Relaxed structures: TiCoNiCu

The outermost plane of Cu on both faces of a (110) film of TiCoNiCu was replaced by Al, Mo or Ag. The film has 16 atoms in its cell. They relaxed, at the in-plane lattice that an earlier step gave it.

A (110) film of TiCoNiCu, about 8 Å thick, spin-polarized, relaxed in PBEsol:
16
Lattice="5.301 0 0 0 4.199 0 0 0 19.3053" pbc="T T F"
Cu 0.662 2.099 6.301
Ti 3.269 2.099 6.367
Ni 4.726 0 6.719
Co 1.927 0 6.788
Co 2.007 2.099 8.375
Ni 4.663 2.099 8.364
Ti 3.297 0 8.638
Cu 0.652 0 8.878
Cu 0.652 2.099 10.427
Ti 3.297 2.099 10.667
Co 2.007 0 10.931
Ni 4.663 0 10.941
Co 1.927 2.099 12.517
Ni 4.726 2.099 12.587
Ti 3.269 0 12.938
Cu 0.662 0 13.004

A (110) film of TiCoNiCu, about 8 Å thick, with Al for the outermost Cu, relaxed in PBEsol:
16
Lattice="5.301 0 0 0 4.199 0 0 0 19.7034" pbc="T T F"
Al 0.668 2.099 6.449
Ti 3.272 2.099 6.6
Co 1.934 0 6.909
Ni 4.726 0 6.874
Co 1.999 2.099 8.611
Ni 4.689 2.099 8.583
Ti 3.271 0 8.819
Cu 0.644 0 9.027
Cu 0.644 2.099 10.677
Ti 3.271 2.099 10.885
Co 1.999 0 11.092
Ni 4.689 0 11.121
Co 1.934 2.099 12.795
Ni 4.726 2.099 12.829
Ti 3.272 0 13.103
Al 0.668 0 13.255

A (110) film of TiCoNiCu, about 8 Å thick, with Mo for the outermost Cu, relaxed in PBEsol:
16
Lattice="5.301 0 0 0 4.199 0 0 0 19.7034" pbc="T T F"
Ti 3.322 2.099 6.398
Mo 0.745 2.099 6.677
Co 1.952 0 6.836
Ni 4.656 0 6.812
Co 2.018 2.099 8.661
Ni 4.595 2.099 8.656
Ti 3.278 0 8.793
Cu 0.637 0 8.971
Cu 0.637 2.099 10.732
Ti 3.278 2.099 10.911
Co 2.018 0 11.042
Ni 4.595 0 11.047
Co 1.952 2.099 12.868
Ni 4.656 2.099 12.891
Mo 0.745 0 13.026
Ti 3.322 0 13.305

A (110) film of TiCoNiCu, about 8 Å thick, with Ag for the outermost Cu, spin-polarized, relaxed in PBEsol:
16
Lattice="5.301 0 0 0 4.199 0 0 0 19.7034" pbc="T T F"
Ag 0.65 2.099 6.13
Ti 3.273 2.099 6.589
Ni 4.689 0 6.931
Co 1.955 0 6.998
Ni 4.691 2.099 8.548
Co 1.995 2.099 8.562
Ti 3.296 0 8.86
Cu 0.655 0 9.079
Cu 0.655 2.099 10.624
Ti 3.296 2.099 10.844
Co 1.995 0 11.141
Ni 4.691 0 11.156
Co 1.955 2.099 12.706
Ni 4.689 2.099 12.773
Ti 3.273 0 13.114
Ag 0.65 0 13.573
